Relaxed structures: PbCd2Te3

In PbCd2Te3, every Pb atom was replaced by Sn or Hg. Each began in the structure of PbCd2Te3, and the atoms and the lattice relaxed within its symmetry.

SnCd2Te3 (Pmn21), relaxed in PBEsol:
{"group": "Pmn2_1", "cell": {"a": 4.479, "b": 15.889, "c": 6.2}, "sites": [["Cd", "2a", 0, 0.2292, 0.0073], ["Cd", "2a", 0, 0.927, 0.9985], ["Sn", "2a", 0, 0.6044, 0.0451], ["Te", "2a", 0, 0.0766, 0.234], ["Te", "2a", 0, 0.3821, 0.2327], ["Te", "2a", 0, 0.7758, 0.2324]]}

SnCd2Te3 (Pmn21), relaxed in r2SCAN:
{"group": "Pmn2_1", "cell": {"a": 4.5, "b": 16.337, "c": 6.357}, "sites": [["Cd", "2a", 0, 0.2231, 0.0075], ["Cd", "2a", 0, 0.9272, 0.9955], ["Sn", "2a", 0, 0.6149, 0.0416], ["Te", "2a", 0, 0.0735, 0.2321], ["Te", "2a", 0, 0.3699, 0.2403], ["Te", "2a", 0, 0.7802, 0.2329]]}

HgCd2Te3 (Pmn21), relaxed in HSE06:
{"group": "Pmn2_1", "cell": {"a": 4.644, "b": 13.925, "c": 6.558}, "sites": [["Cd", "2a", 0, 0.2501, 0.9998], ["Cd", "2a", 0, 0.9167, 0], ["Hg", "2a", 0, 0.5833, 0.9997], ["Te", "2a", 0, 0.0834, 0.2502], ["Te", "2a", 0, 0.4168, 0.25], ["Te", "2a", 0, 0.75, 0.2503]]}

HgCd2Te3 (Pmn21), relaxed in PBEsol:
{"group": "Pmn2_1", "cell": {"a": 4.599, "b": 13.789, "c": 6.485}, "sites": [["Cd", "2a", 0, 0.2496, 0], ["Cd", "2a", 0, 0.9169, 0.0008], ["Hg", "2a", 0, 0.5839, 0.9986], ["Te", "2a", 0, "1/12", 0.2513], ["Te", "2a", 0, 0.4166, 0.2483], ["Te", "2a", 0, 0.7505, 0.251]]}

HgCd2Te3 (Pmn21), held on the lattice of PbCd2Te3, relaxed in HSE06:
{"group": "Pmn2_1", "cell": {"a": 4.602, "b": 15.813, "c": 6.396}, "sites": [["Cd", "2a", 0, 0.2356, 0.0212], ["Cd", "2a", 0, 0.9315, 0.0156], ["Hg", "2a", 0, 0.6622, 0.9465], ["Te", "2a", 0, 0.0802, 0.259], ["Te", "2a", 0, 0.3895, 0.2428], ["Te", "2a", 0, 0.7812, 0.265]]}

HgCd2Te3 (Pmn21), held on the lattice of PbCd2Te3, relaxed in PBEsol:
{"group": "Pmn2_1", "cell": {"a": 4.562, "b": 15.674, "c": 6.217}, "sites": [["Cd", "2a", 0, 0.2396, 0.0248], ["Cd", "2a", 0, 0.932, 0.0169], ["Hg", "2a", 0, 0.6593, 0.945], ["Te", "2a", 0, 0.0823, 0.2581], ["Te", "2a", 0, 0.3961, 0.239], ["Te", "2a", 0, 0.7806, 0.2663]]}

HgCd2Te3 (Pmn21), held on the lattice of PbCd2Te3, relaxed in r2SCAN:
{"group": "Pmn2_1", "cell": {"a": 4.602, "b": 15.924, "c": 6.292}, "sites": [["Cd", "2a", 0, 0.2382, 0.0245], ["Cd", "2a", 0, 0.932, 0.0172], ["Hg", "2a", 0, 0.6613, 0.9448], ["Te", "2a", 0, 0.0816, 0.2581], ["Te", "2a", 0, 0.3933, 0.2398], ["Te", "2a", 0, 0.7813, 0.2657]]}
